Ag2MnNiO4 (C2/c)

The starting structure is that of Li2MnFeO4 (C2/c), with Fe replaced by Ni, and Li replaced by Ag.

VASP relaxed the atoms and the lattice in PBE+U, with PBE PAW potentials (O, Mn_pv, Ni_pv, Ag), a 520 eV cutoff, Gaussian smearing of 0.05 eV, U = 3.9 eV on Mn d, U = 6.2 eV on Ni d and 4×4×5 k-points along the computed cell's own vectors. r2SCAN was run once at that geometry, with no U, from the same starting spins. The spins are collinear and spin–orbit coupling is left out, so no moment has an orbital part. An atom's moment is the part within a sphere round it, so the atoms' moments needn't add up to the cell's. In a test, such moments on V to Ni lay typically 0.2 to 0.4 μB from measured ordered moments. In a test, a search of spin orders like the one below ended with antiparallel spins for three in four known antiferromagnets, and with parallel ones for seven in eight ferromagnets.

Computing times, on virtual CPUs of a shared server
Method | k-points | Work | Runs | Total CPU time
PBE+U (VASP) | 4×4×5 | 1 cell of 16 atoms, relaxed | 24 | 7.7 h
r2SCAN (VASP) | 4×4×5 | 1 cell of 16 atoms, fixed geometry | 1 | 43 min
A total includes any relaxation, mostly from another method's geometry, and further runs for band edges, spin states, other properties or references, whose cells and meshes can differ.

In a metal, r2SCAN tends to overstate moments. The PBE+U formation energy is against the pure elements, each relaxed by the same method but with no U on Mn or Ni. It includes the fitted corrections of Wang et al. (2021) that the Materials Project uses: −0.687 eV for each O, −1.668 eV for each Mn and −2.541 eV for each Ni. In a test on known compounds, such values lay typically 0.05 eV per atom from measured enthalpies, and over 0.18 in one case of ten. It doesn't show whether the crystal is stable against other compounds.

The crystal is monoclinic, C2/c (No. 15), with a = 8.983 Å, b = 8.767 Å, c = 6.397 Å, β = 132.1°. These and the sites are of the conventional cell, and the computed one has 16 atoms.

Element | Site | Position | Spin moment in PBE+U (μB) | Spin moment in r2SCAN (μB)
O | 8f | 0.0396, 0.2400, 0.0129 | −0.01 | 0.01
O | 8f | 0.2901, 0.4720, 0.0704 | 0.01 | −0.01
Mn | 4c | 1/4, 1/4, 0 | 3.91 | 3.72
Ni | 4a | 0, 0, 0 | −1.72 | −1.49
Ag | 4d | 1/4, 3/4, 0 | −0.11 | −0.08
Ag | 4b | 0, 1/2, 0 | 0.22 | 0.18

Property | Method and value
Net spin moment of the 16-atom cell | PBE+U gives 4.89 μB, r2SCAN gives 4.93 μB
Formation energy | PBE+U gives −1.006 eV/atom
Volume | PBE+U gives 11.67 Å³ per atom

In PBE+U the state given has antiparallel spins that don't cancel, and no gap or one of under 0.1 eV. Its spins started with sizes of 5 μB on Mn and 3 μB on Ni. The crystal was first relaxed from a start with parallel spins, and two other patterns of signs were then tried at that geometry. The lower lay 6 meV per atom of Mn or Ni below the first state, so it was relaxed in its turn and is the one given. The first had parallel spins, with a net moment of 10.00 μB for this cell. So small a difference leaves the true order open. The relaxation kept the symmetry of the atoms and their starting spins. Any distortions of under 0.02 Å were then averaged out.